Relaxed structures: Ba2PtPd3Ga4

In Ba2PtPd3Ga4, one Ga atom in 12 (site 2 of 3) was replaced by Li or Si. All runs used one cell of 30 atoms, in which the atoms and the lattice relaxed.

Li substituting for Ga (site 2 of 3) in Ba2PtPd3Ga4 (C222), 1 in 12, relaxed in PBEsol:
{"group": "C222", "cell": {"a": 6.292, "b": 18.851, "c": 10.398}, "sites": [["Ba", "4k", 0.25, 0.25, 0.7531], ["Ba", "8l", 0.2489, 0.0828, 0.2458], ["Ga", "2c", 0, 0.5, 0.5], ["Ga", "4h", 0, 0.1626, 0.5], ["Ga", "4h", 0, 0.3323, 0.5], ["Ga", "4k", 0.25, 0.25, 0.1202], ["Ga", "8l", 0.2497, 0.4162, 0.8833], ["Li", "2d", 0, 0, 0.5], ["Pd", "2a", 0, 0, 0], ["Pd", "4g", 0, 0.3325, 0], ["Pd", "4k", 0.25, 0.25, 0.375], ["Pd", "8l", 0.2392, 0.4143, 0.631], ["Pt", "2b", 0, 0.5, 0], ["Pt", "4g", 0, 0.1676, 0]]}

Li substituting for Ga (site 2 of 3) in Ba2PtPd3Ga4 (C222), 1 in 12, relaxed in r2SCAN:
{"group": "C222", "cell": {"a": 6.323, "b": 19.276, "c": 10.464}, "sites": [["Ba", "4k", 0.25, 0.25, 0.7535], ["Ba", "8l", 0.2486, 0.0828, 0.2456], ["Ga", "2c", 0, 0.5, 0.5], ["Ga", "4h", 0, 0.1621, 0.5], ["Ga", "4h", 0, 0.3323, 0.5], ["Ga", "4k", 0.25, 0.25, 0.1161], ["Ga", "8l", 0.2497, 0.4163, 0.8869], ["Li", "2d", 0, 0, 0.5], ["Pd", "2a", 0, 0, 0], ["Pd", "4g", 0, 0.3328, 0], ["Pd", "4k", 0.25, 0.25, 0.3767], ["Pd", "8l", 0.2376, 0.414, 0.6304], ["Pt", "2b", 0, 0.5, 0], ["Pt", "4g", 0, 0.1675, 0]]}

Li substituting for Ga (site 2 of 3) in Ba2PtPd3Ga4 (C222), 1 in 12, relaxed in HSE06:
{"group": "C222", "cell": {"a": 6.256, "b": 19.774, "c": 10.402}, "sites": [["Ba", "4k", 0.25, 0.25, 0.755], ["Ba", "8l", 0.2485, 0.0826, 0.2446], ["Ga", "2c", 0, 0.5, 0.5], ["Ga", "4h", 0, 0.163, 0.5], ["Ga", "4h", 0, 0.3324, 0.5], ["Ga", "4k", 0.25, 0.25, 0.1142], ["Ga", "8l", 0.2498, 0.4164, 0.8889], ["Li", "2d", 0, 0, 0.5], ["Pd", "2a", 0, 0, 0], ["Pd", "4g", 0, 0.3328, 0], ["Pd", "4k", 0.25, 0.25, 0.3756], ["Pd", "8l", 0.2377, 0.4143, 0.6304], ["Pt", "2b", 0, 0.5, 0], ["Pt", "4g", 0, 0.1673, 0]]}

Si substituting for Ga (site 2 of 3) in Ba2PtPd3Ga4 (C222), 1 in 12, relaxed in PBEsol:
{"group": "C222", "cell": {"a": 6.34, "b": 18.743, "c": 10.317}, "sites": [["Ba", "4k", 0.25, 0.25, 0.752], ["Ba", "8l", 0.2494, 0.0829, 0.2469], ["Ga", "2c", 0, 0.5, 0.5], ["Ga", "4h", 0, 0.1671, 0.5], ["Ga", "4h", 0, 0.336, 0.5], ["Ga", "4k", 0.25, 0.25, 0.1202], ["Ga", "8l", 0.25, 0.4164, 0.8806], ["Pd", "2a", 0, 0, 0], ["Pd", "4g", 0, 0.333, 0], ["Pd", "4k", 0.25, 0.25, 0.3756], ["Pd", "8l", 0.2402, 0.08, 0.6223], ["Pt", "2b", 0, 0.5, 0], ["Pt", "4g", 0, 0.167, 0], ["Si", "2d", 0, 0, 0.5]]}

Si substituting for Ga (site 2 of 3) in Ba2PtPd3Ga4 (C222), 1 in 12, relaxed in r2SCAN:
{"group": "C222", "cell": {"a": 6.385, "b": 19.032, "c": 10.433}, "sites": [["Ba", "4k", 0.25, 0.25, 0.7518], ["Ba", "8l", 0.2491, 0.0828, 0.2467], ["Ga", "2c", 0, 0.5, 0.5], ["Ga", "4h", 0, 0.1669, 0.5], ["Ga", "4h", 0, 0.3363, 0.5], ["Ga", "4k", 0.25, 0.25, 0.117], ["Ga", "8l", 0.2498, 0.4162, 0.8847], ["Pd", "2a", 0, 0, 0], ["Pd", "4g", 0, 0.3326, 0], ["Pd", "4k", 0.25, 0.25, 0.3775], ["Pd", "8l", 0.2406, 0.08, 0.6209], ["Pt", "2b", 0, 0.5, 0], ["Pt", "4g", 0, 0.1672, 0], ["Si", "2d", 0, 0, 0.5]]}

Si substituting for Ga (site 2 of 3) in Ba2PtPd3Ga4 (C222), 1 in 12, relaxed in HSE06:
{"group": "C222", "cell": {"a": 6.448, "b": 19.156, "c": 10.313}, "sites": [["Ba", "4k", 0.25, 0.25, 0.7508], ["Ba", "8l", 0.2479, 0.0822, 0.2451], ["Ga", "2c", 0, 0.5, 0.5], ["Ga", "4h", 0, 0.1642, 0.5], ["Ga", "4h", 0, 0.3389, 0.5], ["Ga", "4k", 0.25, 0.25, 0.1189], ["Ga", "8l", 0.2492, 0.4156, 0.8861], ["Pd", "2a", 0, 0, 0], ["Pd", "4g", 0, 0.3315, 0], ["Pd", "4k", 0.25, 0.25, 0.3833], ["Pd", "8l", 0.2413, 0.0789, 0.6232], ["Pt", "2b", 0, 0.5, 0], ["Pt", "4g", 0, 0.1682, 0], ["Si", "2d", 0, 0, 0.5]]}
